Computed properties of YMnGe2 (Cmcm)

YMnGe2 was derived from YCoGe2 (Cmcm) by replacing Co by Mn.

How was it computed?
Structure relaxed by PBEsol in our DFT code. Also run on that structure: rMS-RPBEl (VASP). Relaxed separately: the machine-learned potential MACE-MPA-0.

Computing times, on virtual CPUs of a shared AMD EPYC server
Method | k-points | One run
PBEsol (our DFT code) | 9×9×9 | 2.4 min on 1 CPU
rMS-RPBEl (VASP) | 9×9×9 | not given
r2SCAN (our DFT code) | 9×9×9 | 85 s on 2 CPUs
MACE-MPA-0 | n/a | under 1 s on 1 CPU
PBEsol+DMFT (w2dynamics) | 8×8×8 | not given
One run is the wall time to compute the 8-atom cell from scratch, at fixed geometry with those k-points, plus any analysis of its bands, orbitals and charges, which differs between methods. DMFT's k-points and times are for primitive cells, which can have fewer atoms, and one run covers its bands and all the iterations of its loop.

A machine-learned potential finds that this structure, once disturbed, distorts and gains at least 43 meV per atom. The formation energy's elemental references include antiferromagnetic fcc Mn. rMS-RPBEl is a regularised meta-GGA “made simple”, meant for molecules on metals. Bulk YMnGe2 was computed with parallel spins. At its relaxed geometry under PBEsol, the lower of two antiparallel starts ends about 15 meV per magnetic atom lower, so the moment, gap and stability given are not the ground state's.

Where are the atoms?
{"space_group": "Cmcm (No. 63)", "abc_angstrom": [4.223, 15.823, 4.403], "angles": [90, 90, 90], "sites": [["Mn", "4c", 0, 0.3102, 0.25], ["Ge", "4c", 0, 0.456, 0.25], ["Ge", "4c", 0, 0.7433, 0.25], ["Y", "4c", 0, 0.1057, 0.25]]}

What does the calculation predict?
Property | Method and value
Formation energy (eV/atom) | PBEsol gives −0.468, MACE-MPA-0 gives −0.451
Spin moment per atom (μB) | PBEsol gives 0.53, rMS-RPBEl gives 0.57
Volume per atom (Å³) | PBEsol gives 18.39, MACE-MPA-0 gives 19.44
Bulk modulus (GPa) | PBEsol gives 98

It has no band gap in PBEsol. r2SCAN in our DFT code disagrees on the spin moment per atom, giving 0.82 μB. Dynamical mean-field theory (PBEsol+DMFT in w2dynamics; U = 6 eV and J = 0.76 eV on Mn d) describes the paramagnet at 600 K. Such results depend on U and J. The paramagnet is a bad metal, in which d electrons of Mn scatter too strongly to form quasiparticles, so it has no mass enhancement. It has unscreened d moments of up to 2.2 μB.

What is known of its stability?
At 0 K, PBEsol finds no imaginary vibration at the zone centre, though r2SCAN in our DFT code finds it unstable in this magnetic order.